Triclinic Ga6P3As2Sb from first principles

This crystal was derived from In6P3As2Sb (Cm; itself made from InAs by substitution) by replacing In by Ga.

Method
The geometry is from r2SCAN (VASP, 450 eV cutoff). Single-point runs followed with the hybrid HSE06 (VASP). Values from PBEsol (VASP) follow a separate relaxation.

Computing times, on virtual CPUs of a shared Intel Xeon server
Method | k-points | One run
r2SCAN (VASP) | 6×4×6 | 3.5 min on 12 CPUs
PBEsol (VASP) | 6×4×6 | 2.9 min on 4 CPUs
r2SCAN+D3(BJ) (VASP) | 6×4×6 | 6.9 min on 8 CPUs
HSE06 (VASP) | 3×2×3 | 5.4 min on 16 CPUs
One run is the wall time to compute the 12-atom cell from scratch, at fixed geometry with those k-points, plus any analysis of its bands, orbitals and charges, which differs between methods.

To within 0.02 Å, the relaxed crystal has the higher symmetry Cm. In a test of crystals so near a higher symmetry, about one in twenty had stopped over 1 meV per atom short of its minimum. The formation energy's elemental references include orthorhombic P.

Properties
Property | r2SCAN | HSE06 | PBEsol
Band gap (eV) | 0.77 | 1.28 | 0.34
Formation energy (eV/atom) | −0.415 | n/a | −0.295
Volume per atom (Å³) | 22.35 | n/a | 22.20
Harmonic-mean electron mass (m_e) | 0.084 | n/a | 0.056
Harmonic-mean hole mass (m_e) | 0.18 | n/a | 0.13

In r2SCAN the gap is direct; the valence edge is mainly Sb p and Ga p; the conduction edge is mainly Ga s and As s. The tight-binding model GFN1-xTB has no result, as it failed a test of convergence.

Stability
At 0 K, the machine-learned potential MACE-MPA-0+D3(BJ) finds no imaginary vibration in a supercell of 48 atoms.

Structure
The crystal is triclinic (P1). Its primitive cell in extended XYZ format, in Å:
12
Lattice="-0.0001 -3.9841 -0.0001 -2.3057 0.0002 6.5079 -8.043 1.9917 -6.4983" pbc="T T T"
P -0.011 -0.001 0.001
P -4.649 -0.003 3.283
P -5.71 -1.993 -3.281
As -3.462 -1.99 -0.044
As -6.872 0.002 0.049
Ga -1.125 -1.994 0.684
Ga -4.563 0.003 0.901
Ga -8.101 -1.99 0.823
Ga -2.461 0.002 4.173
Ga -3.477 -1.997 -2.521
Ga -6.723 -0.001 -2.408
Sb -9.189 0.001 -3.236